Relaxed structures: CuGeSbTe

Shear strain was applied to CuGeSbTe between [0001] and [11-20]. The strain is the decrease of the right angle between them, in hundredths of a radian. Indices refer to the conventional cell of the ordered crystal (R3m). Only the atoms relaxed in the strained cells.

CuGeSbTe (R3m), relaxed in HISS (our DFT code):
{"group": "R3m", "cell": {"a": 4.24, "c": 20.756}, "sites": [["Cu", "3a", 0, 0, 0.9935], ["Ge", "3a", 0, 0, 0.5049], ["Sb", "3a", 0, 0, 0.1177], ["Te", "3a", 0, 0, 0.6282]]}

CuGeSbTe (R3m), relaxed in LDA (CP2K):
{"group": "R3m", "cell": {"a": 4.205, "c": 20.612}, "sites": [["Cu", "3a", 0, 0, 0.0066], ["Ge", "3a", 0, 0, 0.4958], ["Sb", "3a", 0, 0, 0.8841], ["Te", "3a", 0, 0, 0.3692]]}

CuGeSbTe (R3m), +1.2% shear strain between [0001] and [11-20], relaxed in r2SCAN (our DFT code):
4
Lattice="-0.0128 -2.1268 3.6837 -0.0128 -2.1268 -3.6837 6.9545 2.1683 -1.2279" pbc="T T T"
Sb 4.507 -2.107 -1.228
Cu 0.131 0.006 0
Te 0.752 -2.123 1.228
Ge 3.368 -2.104 1.228

CuGeSbTe (R3m), +1.2% shear strain between [0001] and [11-20], relaxed in PBEsol (our DFT code):
4
Lattice="-0.0127 -2.1144 3.6623 -0.0127 -2.1144 -3.6623 6.9008 2.1557 -1.2208" pbc="T T T"
Sb 4.486 -2.095 -1.221
Cu 0.147 0.007 0
Te 0.716 -2.11 1.221
Ge 3.341 -2.092 1.221

CuGeSbTe (R3m), +1.2% shear strain between [0001] and [11-20], relaxed in HISS (our DFT code):
4
Lattice="-0.0127 -2.1202 3.6723 -0.0127 -2.1202 -3.6723 6.9314 2.1616 -1.2241" pbc="T T T"
Sb 4.462 -2.103 -1.224
Cu 0.136 0.009 0
Te 0.786 -2.113 1.224
Ge 3.344 -2.101 1.224

CuGeSbTe (R3m), +1.2% shear strain between [0001] and [11-20], relaxed in HSE06 (our DFT code):
4
Lattice="-0.0128 -2.1323 3.6932 -0.0128 -2.1323 -3.6932 6.9556 2.1739 -1.2311" pbc="T T T"
Sb 4.488 -2.113 -1.231
Cu 0.145 0.006 0
Te 0.771 -2.128 1.231
Ge 3.355 -2.11 1.231

CuGeSbTe (R3m), +2.4% shear strain between [0001] and [11-20], relaxed in r2SCAN (our DFT code):
4
Lattice="-0.0256 -2.1268 3.6837 -0.0256 -2.1268 -3.6837 6.9673 2.2099 -1.2279" pbc="T T T"
Sb 4.494 -2.085 -1.228
Cu 0.131 0.011 0
Te 0.739 -2.12 1.228
Ge 3.355 -2.08 1.228

CuGeSbTe (R3m), +2.4% shear strain between [0001] and [11-20], relaxed in PBEsol (our DFT code):
4
Lattice="-0.0254 -2.1144 3.6623 -0.0254 -2.1144 -3.6623 6.9135 2.1971 -1.2208" pbc="T T T"
Sb 4.473 -2.076 -1.221
Cu 0.147 0.014 0
Te 0.703 -2.106 1.221
Ge 3.328 -2.07 1.22

CuGeSbTe (R3m), +2.4% shear strain between [0001] and [11-20], relaxed in HISS (our DFT code):
4
Lattice="-0.0255 -2.1202 3.6723 -0.0255 -2.1202 -3.6723 6.9441 2.2031 -1.2241" pbc="T T T"
Sb 4.45 -2.084 -1.224
Cu 0.136 0.016 0
Te 0.773 -2.107 1.224
Ge 3.331 -2.08 1.224

CuGeSbTe (R3m), +2.4% shear strain between [0001] and [11-20], relaxed in HSE06 (our DFT code):
4
Lattice="-0.0256 -2.1323 3.6932 -0.0256 -2.1323 -3.6932 6.9684 2.2156 -1.2311" pbc="T T T"
Sb 4.475 -2.096 -1.231
Cu 0.145 0.015 0
Te 0.758 -2.12 1.232
Ge 3.342 -2.09 1.231

CuGeSbTe (R3m), +3.6% shear strain between [0001] and [11-20], relaxed in r2SCAN (our DFT code):
4
Lattice="-0.0384 -2.1268 3.6837 -0.0384 -2.1268 -3.6837 6.9801 2.2515 -1.2279" pbc="T T T"
Sb 4.481 -2.065 -1.228
Cu 0.131 0.017 0
Te 0.726 -2.116 1.229
Ge 3.342 -2.058 1.227

CuGeSbTe (R3m), +3.6% shear strain between [0001] and [11-20], relaxed in PBEsol (our DFT code):
4
Lattice="-0.0381 -2.1144 3.6623 -0.0381 -2.1144 -3.6623 6.9262 2.2384 -1.2208" pbc="T T T"
Sb 4.461 -2.056 -1.222
Cu 0.147 0.019 0.001
Te 0.69 -2.102 1.222
Ge 3.315 -2.047 1.22

CuGeSbTe (R3m), +3.6% shear strain between [0001] and [11-20], relaxed in HISS (our DFT code):
4
Lattice="-0.0382 -2.1202 3.6723 -0.0382 -2.1202 -3.6723 6.9569 2.2445 -1.2241" pbc="T T T"
Sb 4.437 -2.068 -1.224
Cu 0.137 0.026 0
Te 0.76 -2.099 1.225
Ge 3.318 -2.061 1.224

CuGeSbTe (R3m), +3.6% shear strain between [0001] and [11-20], relaxed in HSE06 (our DFT code):
4
Lattice="-0.0384 -2.1323 3.6932 -0.0384 -2.1323 -3.6932 6.9812 2.2573 -1.2311" pbc="T T T"
Sb 4.463 -2.079 -1.232
Cu 0.146 0.024 0
Te 0.744 -2.113 1.232
Ge 3.329 -2.071 1.231

CuGeSbTe (R3m), +3.6% shear strain between [0001] and [11-20], relaxed in LDA (CP2K):
4
Lattice="-0.038 -2.1025 3.6417 -0.038 -2.1025 -3.6417 6.9087 2.2258 -1.2139" pbc="T T T"
Sb 4.443 -2.042 -1.214
Cu 0.136 0.018 0
Te 0.701 -2.092 1.214
Ge 3.311 -2.035 1.213
